Relaxed structures: NbPtGa

In NbPtGa, every Ga atom was replaced by In or Tl. Each began in the structure of NbPtGa, and the atoms and the lattice relaxed within its symmetry.

NbPtGa (F-43m), relaxed in r2SCAN-L (VASP):
{"group": "F-43m", "cell": {"a": 6.049}, "sites": [["Ga", "4b", 0, 0, 0.5], ["Nb", "4a", 0, 0, 0], ["Pt", "4c", 0.25, 0.25, 0.25]]}

NbPtIn (F-43m), relaxed in PBEsol (Quantum ESPRESSO):
{"group": "F-43m", "cell": {"a": 6.192}, "sites": [["In", "4b", 0, 0, 0.5], ["Nb", "4a", 0, 0, 0], ["Pt", "4c", 0.25, 0.25, 0.25]]}

NbPtIn (F-43m), relaxed in LDA (ABINIT):
{"group": "F-43m", "cell": {"a": 6.153}, "sites": [["In", "4b", 0, 0, 0.5], ["Nb", "4a", 0, 0, 0], ["Pt", "4c", 0.25, 0.25, 0.25]]}

NbPtIn (F-43m), relaxed in r2SCAN-L (VASP):
{"group": "F-43m", "cell": {"a": 6.266}, "sites": [["In", "4b", 0, 0, 0.5], ["Nb", "4a", 0, 0, 0], ["Pt", "4c", 0.25, 0.25, 0.25]]}

NbPtIn (F-43m), relaxed in SCAN (GPAW):
{"group": "F-43m", "cell": {"a": 6.18}, "sites": [["In", "4b", 0, 0, 0.5], ["Nb", "4a", 0, 0, 0], ["Pt", "4c", 0.25, 0.25, 0.25]]}

NbPtTl (F-43m), relaxed in PBEsol (Quantum ESPRESSO):
{"group": "F-43m", "cell": {"a": 6.246}, "sites": [["Nb", "4a", 0, 0, 0], ["Pt", "4c", 0.25, 0.25, 0.25], ["Tl", "4b", 0, 0, 0.5]]}
